Monoclinic LiSrCa3GaAs4 from first principles

LiSrCa3GaAs4 was derived from LiCa4GaAs4 (Cm; itself made from Ba2CdAs2 by substitution) by replacing 25% of the Ca by Sr in an ordered pattern.

Method
We optimised the atoms and lattice with plane-wave PBE in our DFT code, keeping the symmetry. We then ran the hybrid HSE06@PBE (GPAW) on the result. For comparison we relaxed it with the machine-learned potential PET-OMat-S.

Computing times, on virtual CPUs of a shared Intel Xeon (Granite Rapids) server
Method | k-points | One run
PBE (our DFT code) | 6×3×6 | 49 s on 1 CPU
HSE06@PBE (GPAW) | 3×2×3 | not given
PET-OMat-S | n/a | under 1 s on 1 CPU
One run is the wall time to compute the 10-atom cell from scratch, at fixed geometry with those k-points, plus any analysis of its bands, orbitals and charges, which differs between methods.

Structure
data_LiSrCa3GaAs4
_symmetry_space_group_name_H-M 'Cm'
_symmetry_Int_Tables_number 8
_cell_length_a 16.345
_cell_length_b 4.296
_cell_length_c 7.208
_cell_angle_alpha 90
_cell_angle_beta 91.16
_cell_angle_gamma 90
loop_
_atom_site_label
_atom_site_fract_x
_atom_site_fract_y
_atom_site_fract_z
Li1 0.0957 0 0.075
Sr1 0.2891 0 0.9061
Ca1 0.6977 0 0.3967
Ca2 0.4793 0 0.2172
Ca3 0.5352 0 0.7422
Ga1 0.9109 0 0.5808
As1 0.059 0 0.4478
As2 0.9345 0 0.9315
As3 0.3336 0 0.4628
As4 0.6649 0 0.0079

Ga has 4 As at 2.55 to 2.63 Å.

Stability
At 0 K, PET-OMat-S finds no imaginary vibration in a supercell of 20 atoms. Its PBE energy of mixing from LiCa4GaAs4 and LiSr4GaAs4 in the Cm structure is −5 meV/atom.

Properties
Property | PBE | HSE06@PBE | PET-OMat-S
Band gap (eV) | 0.16 | 0.70 | n/a
Formation energy (eV/atom) | −1.007 | n/a | −0.996
Volume per atom (Å³) | 25.30 | n/a | 25.42
Bulk modulus (GPa) | n/a | n/a | 40

The PBE gap is so narrow that the bands may be crossed or inverted.